Relaxed structures: In2Al2N3As

Biaxial strain was applied to In2Al2N3As in the (001) plane. Positive strain is tensile. Indices refer to the conventional cell of the ordered crystal (Pm). The atoms and the rest of the lattice relaxed, so that the only stress is the imposed one.

In2Al2N3As (Pm), relaxed in r2SCAN (our DFT code):
{"group": "Pm", "cell": {"a": 5.904, "b": 3.368, "c": 6.173, "beta": 92.95}, "sites": [["Al", "1b", 0.5647, 0.5, 0.837], ["Al", "1b", 0.9671, 0.5, 0.1988], ["As", "1b", 0.1633, 0.5, 0.8732], ["In", "1a", 0.4764, 0, 0.3192], ["In", "1a", 0.9686, 0, 0.6304], ["N", "1a", 0.0848, 0, 0.3099], ["N", "1a", 0.6094, 0, 0.6811], ["N", "1b", 0.6458, 0.5, 0.1502]]}

In2Al2N3As (Pm), relaxed in PBEsol (our DFT code):
{"group": "Pm", "cell": {"a": 5.896, "b": 3.358, "c": 6.16, "beta": 93.17}, "sites": [["Al", "1b", 0.5673, 0.5, 0.8356], ["Al", "1b", 0.966, 0.5, 0.201], ["As", "1b", 0.1646, 0.5, 0.8758], ["In", "1a", 0.4749, 0, 0.3181], ["In", "1a", 0.9681, 0, 0.6301], ["N", "1a", 0.0865, 0, 0.3102], ["N", "1a", 0.6083, 0, 0.6784], ["N", "1b", 0.6441, 0.5, 0.1508]]}

In2Al2N3As (Pm), relaxed in SOGGA (VASP):
{"group": "Pm", "cell": {"a": 5.887, "b": 3.349, "c": 6.145, "beta": 93.39}, "sites": [["Al", "1b", 0.5689, 0.5, 0.8351], ["Al", "1b", 0.9656, 0.5, 0.2019], ["As", "1b", 0.1655, 0.5, 0.8771], ["In", "1a", 0.4739, 0, 0.3172], ["In", "1a", 0.9675, 0, 0.6298], ["N", "1a", 0.0872, 0, 0.3105], ["N", "1a", 0.6076, 0, 0.6773], ["N", "1b", 0.6439, 0.5, 0.1511]]}

In2Al2N3As (Pm), relaxed in r2SCAN+SOC (our DFT code):
{"group": "Pm", "cell": {"a": 5.903, "b": 3.368, "c": 6.171, "beta": 92.94}, "sites": [["Al", "1b", 0.5647, 0.5, 0.837], ["Al", "1b", 0.9671, 0.5, 0.1989], ["As", "1b", 0.1632, 0.5, 0.8731], ["In", "1a", 0.4764, 0, 0.3193], ["In", "1a", 0.9687, 0, 0.6304], ["N", "1a", 0.0848, 0, 0.3099], ["N", "1a", 0.6094, 0, 0.6811], ["N", "1b", 0.6457, 0.5, 0.1503]]}

In2Al2N3As (Pm), relaxed in HSE06 (our DFT code):
{"group": "Pm", "cell": {"a": 5.88, "b": 3.368, "c": 6.162, "beta": 92.92}, "sites": [["Al", "1b", 0.5662, 0.5, 0.8363], ["Al", "1b", 0.9666, 0.5, 0.1997], ["As", "1b", 0.1629, 0.5, 0.8735], ["In", "1a", 0.476, 0, 0.3187], ["In", "1a", 0.9691, 0, 0.6306], ["N", "1a", 0.086, 0, 0.3109], ["N", "1a", 0.6093, 0, 0.6788], ["N", "1b", 0.644, 0.5, 0.1516]]}

In2Al2N3As (Pm), relaxed in BLYP (SIESTA):
{"group": "Pm", "cell": {"a": 6.166, "b": 3.399, "c": 6.423, "beta": 92.06}, "sites": [["Al", "1b", 0.5663, 0.5, 0.8402], ["Al", "1b", 0.9614, 0.5, 0.196], ["As", "1b", 0.1671, 0.5, 0.8751], ["In", "1a", 0.4809, 0, 0.3195], ["In", "1a", 0.968, 0, 0.629], ["N", "1a", 0.0707, 0, 0.3087], ["N", "1a", 0.616, 0, 0.6902], ["N", "1b", 0.6495, 0.5, 0.1411]]}

In2Al2N3As (Pm), -1% biaxial strain in the (001) plane, relaxed in r2SCAN (our DFT code):
{"group": "Pm", "cell": {"a": 5.845, "b": 3.334, "c": 6.221, "beta": 92.94}, "sites": [["Al", "1b", 0.565, 0.5, 0.8369], ["Al", "1b", 0.9669, 0.5, 0.1987], ["As", "1b", 0.1619, 0.5, 0.8752], ["In", "1a", 0.4769, 0, 0.3199], ["In", "1a", 0.9702, 0, 0.6291], ["N", "1a", 0.0859, 0, 0.3112], ["N", "1a", 0.6085, 0, 0.6799], ["N", "1b", 0.6446, 0.5, 0.149]]}

In2Al2N3As (Pm), -1% biaxial strain in the (001) plane, relaxed in PBEsol (our DFT code):
{"group": "Pm", "cell": {"a": 5.837, "b": 3.325, "c": 6.214, "beta": 93.13}, "sites": [["Al", "1b", 0.568, 0.5, 0.8357], ["Al", "1b", 0.9657, 0.5, 0.2008], ["As", "1b", 0.1631, 0.5, 0.8776], ["In", "1a", 0.4757, 0, 0.3191], ["In", "1a", 0.9697, 0, 0.6285], ["N", "1a", 0.0875, 0, 0.3115], ["N", "1a", 0.6074, 0, 0.6774], ["N", "1b", 0.6429, 0.5, 0.1493]]}

In2Al2N3As (Pm), -1% biaxial strain in the (001) plane, relaxed in SOGGA (VASP):
{"group": "Pm", "cell": {"a": 5.828, "b": 3.315, "c": 6.201, "beta": 93.35}, "sites": [["Al", "1b", 0.5696, 0.5, 0.8354], ["Al", "1b", 0.9652, 0.5, 0.2016], ["As", "1b", 0.164, 0.5, 0.8789], ["In", "1a", 0.4748, 0, 0.3184], ["In", "1a", 0.969, 0, 0.6281], ["N", "1a", 0.0882, 0, 0.3118], ["N", "1a", 0.6066, 0, 0.6764], ["N", "1b", 0.6426, 0.5, 0.1495]]}

In2Al2N3As (Pm), -1% biaxial strain in the (001) plane, relaxed in r2SCAN+SOC (our DFT code):
{"group": "Pm", "cell": {"a": 5.843, "b": 3.334, "c": 6.221, "beta": 92.93}, "sites": [["Al", "1b", 0.5651, 0.5, 0.8369], ["Al", "1b", 0.9669, 0.5, 0.1988], ["As", "1b", 0.1618, 0.5, 0.8751], ["In", "1a", 0.4769, 0, 0.32], ["In", "1a", 0.9703, 0, 0.629], ["N", "1a", 0.086, 0, 0.3112], ["N", "1a", 0.6085, 0, 0.68], ["N", "1b", 0.6446, 0.5, 0.1491]]}

In2Al2N3As (Pm), -1% biaxial strain in the (001) plane, relaxed in HSE06 (our DFT code):
{"group": "Pm", "cell": {"a": 5.822, "b": 3.333, "c": 6.221, "beta": 92.87}, "sites": [["Al", "1b", 0.5672, 0.5, 0.8365], ["Al", "1b", 0.966, 0.5, 0.1995], ["As", "1b", 0.1617, 0.5, 0.8754], ["In", "1a", 0.4767, 0, 0.3195], ["In", "1a", 0.9704, 0, 0.6287], ["N", "1a", 0.0865, 0, 0.3121], ["N", "1a", 0.6087, 0, 0.6782], ["N", "1b", 0.6428, 0.5, 0.1501]]}

In2Al2N3As (Pm), -1% biaxial strain in the (001) plane, relaxed in BLYP (SIESTA):
{"group": "Pm", "cell": {"a": 6.105, "b": 3.364, "c": 6.478, "beta": 91.93}, "sites": [["Al", "1b", 0.5674, 0.5, 0.8409], ["Al", "1b", 0.9609, 0.5, 0.1958], ["As", "1b", 0.1663, 0.5, 0.8763], ["In", "1a", 0.4796, 0, 0.3199], ["In", "1a", 0.9688, 0, 0.627], ["N", "1a", 0.0724, 0, 0.3096], ["N", "1a", 0.616, 0, 0.6907], ["N", "1b", 0.6484, 0.5, 0.14]]}

In2Al2N3As (Pm), -2% biaxial strain in the (001) plane, relaxed in r2SCAN (our DFT code):
{"group": "Pm", "cell": {"a": 5.786, "b": 3.301, "c": 6.272, "beta": 92.92}, "sites": [["Al", "1b", 0.5655, 0.5, 0.8368], ["Al", "1b", 0.9667, 0.5, 0.1986], ["As", "1b", 0.1605, 0.5, 0.8772], ["In", "1a", 0.4776, 0, 0.3206], ["In", "1a", 0.9719, 0, 0.6278], ["N", "1a", 0.0868, 0, 0.3125], ["N", "1a", 0.6075, 0, 0.6787], ["N", "1b", 0.6434, 0.5, 0.1478]]}

In2Al2N3As (Pm), -2% biaxial strain in the (001) plane, relaxed in PBEsol (our DFT code):
{"group": "Pm", "cell": {"a": 5.778, "b": 3.291, "c": 6.272, "beta": 93.08}, "sites": [["Al", "1b", 0.5688, 0.5, 0.836], ["Al", "1b", 0.9653, 0.5, 0.2006], ["As", "1b", 0.1617, 0.5, 0.8793], ["In", "1a", 0.4767, 0, 0.3202], ["In", "1a", 0.9712, 0, 0.6267], ["N", "1a", 0.0883, 0, 0.3127], ["N", "1a", 0.6065, 0, 0.6767], ["N", "1b", 0.6416, 0.5, 0.1478]]}

In2Al2N3As (Pm), -2% biaxial strain in the (001) plane, relaxed in SOGGA (VASP):
{"group": "Pm", "cell": {"a": 5.77, "b": 3.282, "c": 6.261, "beta": 93.29}, "sites": [["Al", "1b", 0.5705, 0.5, 0.8357], ["Al", "1b", 0.9647, 0.5, 0.2014], ["As", "1b", 0.1625, 0.5, 0.8806], ["In", "1a", 0.4761, 0, 0.3197], ["In", "1a", 0.9706, 0, 0.6262], ["N", "1a", 0.0889, 0, 0.313], ["N", "1a", 0.6056, 0, 0.6756], ["N", "1b", 0.6411, 0.5, 0.1478]]}

In2Al2N3As (Pm), -2% biaxial strain in the (001) plane, relaxed in r2SCAN+SOC (our DFT code):
{"group": "Pm", "cell": {"a": 5.784, "b": 3.301, "c": 6.271, "beta": 92.92}, "sites": [["Al", "1b", 0.5654, 0.5, 0.8367], ["Al", "1b", 0.9668, 0.5, 0.1986], ["As", "1b", 0.1604, 0.5, 0.8771], ["In", "1a", 0.4776, 0, 0.3207], ["In", "1a", 0.972, 0, 0.6278], ["N", "1a", 0.0869, 0, 0.3125], ["N", "1a", 0.6075, 0, 0.6787], ["N", "1b", 0.6434, 0.5, 0.1479]]}

In2Al2N3As (Pm), -2% biaxial strain in the (001) plane, relaxed in HSE06 (our DFT code):
{"group": "Pm", "cell": {"a": 5.763, "b": 3.299, "c": 6.278, "beta": 92.85}, "sites": [["Al", "1b", 0.5681, 0.5, 0.8366], ["Al", "1b", 0.9655, 0.5, 0.1995], ["As", "1b", 0.1603, 0.5, 0.8773], ["In", "1a", 0.4776, 0, 0.3204], ["In", "1a", 0.972, 0, 0.627], ["N", "1a", 0.0871, 0, 0.3133], ["N", "1a", 0.6078, 0, 0.6775], ["N", "1b", 0.6416, 0.5, 0.1486]]}

In2Al2N3As (Pm), -2% biaxial strain in the (001) plane, relaxed in BLYP (SIESTA):
{"group": "Pm", "cell": {"a": 6.043, "b": 3.33, "c": 6.537, "beta": 91.81}, "sites": [["Al", "1b", 0.5688, 0.5, 0.8416], ["Al", "1b", 0.9602, 0.5, 0.1954], ["As", "1b", 0.1655, 0.5, 0.8774], ["In", "1a", 0.4788, 0, 0.3204], ["In", "1a", 0.9699, 0, 0.625], ["N", "1a", 0.0736, 0, 0.3102], ["N", "1a", 0.6162, 0, 0.6912], ["N", "1b", 0.6471, 0.5, 0.1387]]}

In2Al2N3As (Pm), -3% biaxial strain in the (001) plane, relaxed in r2SCAN (our DFT code):
{"group": "Pm", "cell": {"a": 5.727, "b": 3.267, "c": 6.327, "beta": 92.9}, "sites": [["Al", "1b", 0.5662, 0.5, 0.8368], ["Al", "1b", 0.9664, 0.5, 0.1984], ["As", "1b", 0.159, 0.5, 0.879], ["In", "1a", 0.4786, 0, 0.3215], ["In", "1a", 0.9737, 0, 0.6264], ["N", "1a", 0.0873, 0, 0.3138], ["N", "1a", 0.6066, 0, 0.6778], ["N", "1b", 0.6421, 0.5, 0.1463]]}

In2Al2N3As (Pm), -3% biaxial strain in the (001) plane, relaxed in PBEsol (our DFT code):
{"group": "Pm", "cell": {"a": 5.719, "b": 3.258, "c": 6.335, "beta": 93.01}, "sites": [["Al", "1b", 0.57, 0.5, 0.8365], ["Al", "1b", 0.9647, 0.5, 0.2002], ["As", "1b", 0.1602, 0.5, 0.8809], ["In", "1a", 0.478, 0, 0.3216], ["In", "1a", 0.9728, 0, 0.6247], ["N", "1a", 0.0887, 0, 0.3138], ["N", "1a", 0.6056, 0, 0.6762], ["N", "1b", 0.6401, 0.5, 0.146]]}

In2Al2N3As (Pm), -3% biaxial strain in the (001) plane, relaxed in SOGGA (VASP):
{"group": "Pm", "cell": {"a": 5.711, "b": 3.248, "c": 6.326, "beta": 93.22}, "sites": [["Al", "1b", 0.5718, 0.5, 0.8363], ["Al", "1b", 0.9642, 0.5, 0.201], ["As", "1b", 0.1609, 0.5, 0.8822], ["In", "1a", 0.4775, 0, 0.3211], ["In", "1a", 0.9722, 0, 0.6243], ["N", "1a", 0.0893, 0, 0.3142], ["N", "1a", 0.6046, 0, 0.6751], ["N", "1b", 0.6395, 0.5, 0.1459]]}

In2Al2N3As (Pm), -3% biaxial strain in the (001) plane, relaxed in r2SCAN+SOC (our DFT code):
{"group": "Pm", "cell": {"a": 5.725, "b": 3.267, "c": 6.325, "beta": 92.9}, "sites": [["Al", "1b", 0.5661, 0.5, 0.8368], ["Al", "1b", 0.9664, 0.5, 0.1985], ["As", "1b", 0.1589, 0.5, 0.8789], ["In", "1a", 0.4787, 0, 0.3216], ["In", "1a", 0.9738, 0, 0.6264], ["N", "1a", 0.0875, 0, 0.3137], ["N", "1a", 0.6066, 0, 0.6777], ["N", "1b", 0.6421, 0.5, 0.1464]]}

In2Al2N3As (Pm), -3% biaxial strain in the (001) plane, relaxed in HSE06 (our DFT code):
{"group": "Pm", "cell": {"a": 5.704, "b": 3.265, "c": 6.33, "beta": 92.85}, "sites": [["Al", "1b", 0.5686, 0.5, 0.8363], ["Al", "1b", 0.9653, 0.5, 0.1994], ["As", "1b", 0.1589, 0.5, 0.8793], ["In", "1a", 0.4786, 0, 0.3211], ["In", "1a", 0.9738, 0, 0.6259], ["N", "1a", 0.0878, 0, 0.3146], ["N", "1a", 0.6067, 0, 0.6761], ["N", "1b", 0.6403, 0.5, 0.1472]]}

In2Al2N3As (Pm), -3% biaxial strain in the (001) plane, relaxed in BLYP (SIESTA):
{"group": "Pm", "cell": {"a": 5.982, "b": 3.296, "c": 6.606, "beta": 91.62}, "sites": [["Al", "1b", 0.5704, 0.5, 0.8428], ["Al", "1b", 0.9593, 0.5, 0.195], ["As", "1b", 0.1644, 0.5, 0.8784], ["In", "1a", 0.4784, 0, 0.3207], ["In", "1a", 0.9711, 0, 0.6226], ["N", "1a", 0.074, 0, 0.3107], ["N", "1a", 0.6168, 0, 0.6928], ["N", "1b", 0.6456, 0.5, 0.1372]]}

In2Al2N3As (Pm), -3% biaxial strain in the (001) plane, other dimensions held, relaxed in r2SCAN (our DFT code):
{"group": "Pm", "cell": {"a": 5.727, "b": 3.267, "c": 6.172, "beta": 92.85}, "sites": [["Al", "1b", 0.5669, 0.5, 0.8368], ["Al", "1b", 0.9666, 0.5, 0.1988], ["As", "1b", 0.1622, 0.5, 0.8776], ["In", "1a", 0.4761, 0, 0.3213], ["In", "1a", 0.9711, 0, 0.628], ["N", "1a", 0.0881, 0, 0.3116], ["N", "1a", 0.6058, 0, 0.6775], ["N", "1b", 0.6432, 0.5, 0.1484]]}

In2Al2N3As (Pm), -3% biaxial strain in the (001) plane, other dimensions held, relaxed in PBEsol (our DFT code):
{"group": "Pm", "cell": {"a": 5.719, "b": 3.258, "c": 6.16, "beta": 93.08}, "sites": [["Al", "1b", 0.57, 0.5, 0.8355], ["Al", "1b", 0.9652, 0.5, 0.201], ["As", "1b", 0.1638, 0.5, 0.8802], ["In", "1a", 0.475, 0, 0.3204], ["In", "1a", 0.9706, 0, 0.6276], ["N", "1a", 0.0896, 0, 0.312], ["N", "1a", 0.6045, 0, 0.6747], ["N", "1b", 0.6413, 0.5, 0.1486]]}

In2Al2N3As (Pm), -3% biaxial strain in the (001) plane, other dimensions held, relaxed in SOGGA (VASP):
{"group": "Pm", "cell": {"a": 5.711, "b": 3.248, "c": 6.144, "beta": 93.3}, "sites": [["Al", "1b", 0.5718, 0.5, 0.8351], ["Al", "1b", 0.9647, 0.5, 0.2019], ["As", "1b", 0.1648, 0.5, 0.8815], ["In", "1a", 0.4742, 0, 0.3196], ["In", "1a", 0.9699, 0, 0.6273], ["N", "1a", 0.0901, 0, 0.3123], ["N", "1a", 0.6035, 0, 0.6736], ["N", "1b", 0.641, 0.5, 0.1486]]}

In2Al2N3As (Pm), -3% biaxial strain in the (001) plane, other dimensions held, relaxed in r2SCAN+SOC (our DFT code):
{"group": "Pm", "cell": {"a": 5.725, "b": 3.267, "c": 6.171, "beta": 92.85}, "sites": [["Al", "1b", 0.5668, 0.5, 0.8368], ["Al", "1b", 0.9666, 0.5, 0.1989], ["As", "1b", 0.1621, 0.5, 0.8775], ["In", "1a", 0.4761, 0, 0.3213], ["In", "1a", 0.9713, 0, 0.628], ["N", "1a", 0.0881, 0, 0.3116], ["N", "1a", 0.6058, 0, 0.6773], ["N", "1b", 0.6431, 0.5, 0.1484]]}

In2Al2N3As (Pm), -3% biaxial strain in the (001) plane, other dimensions held, relaxed in HSE06 (our DFT code):
{"group": "Pm", "cell": {"a": 5.704, "b": 3.265, "c": 6.163, "beta": 92.82}, "sites": [["Al", "1b", 0.5693, 0.5, 0.8364], ["Al", "1b", 0.9656, 0.5, 0.1998], ["As", "1b", 0.1624, 0.5, 0.8779], ["In", "1a", 0.4759, 0, 0.3209], ["In", "1a", 0.9712, 0, 0.6277], ["N", "1a", 0.0884, 0, 0.3123], ["N", "1a", 0.6058, 0, 0.6758], ["N", "1b", 0.6415, 0.5, 0.1493]]}

In2Al2N3As (Pm), -3% biaxial strain in the (001) plane, other dimensions held, relaxed in BLYP (SIESTA):
{"group": "Pm", "cell": {"a": 5.981, "b": 3.296, "c": 6.424, "beta": 91.95}, "sites": [["Al", "1b", 0.5677, 0.5, 0.8409], ["Al", "1b", 0.9615, 0.5, 0.1956], ["As", "1b", 0.1659, 0.5, 0.8778], ["In", "1a", 0.4771, 0, 0.323], ["In", "1a", 0.9694, 0, 0.6256], ["N", "1a", 0.0786, 0, 0.31], ["N", "1a", 0.6128, 0, 0.6866], ["N", "1b", 0.647, 0.5, 0.1405]]}
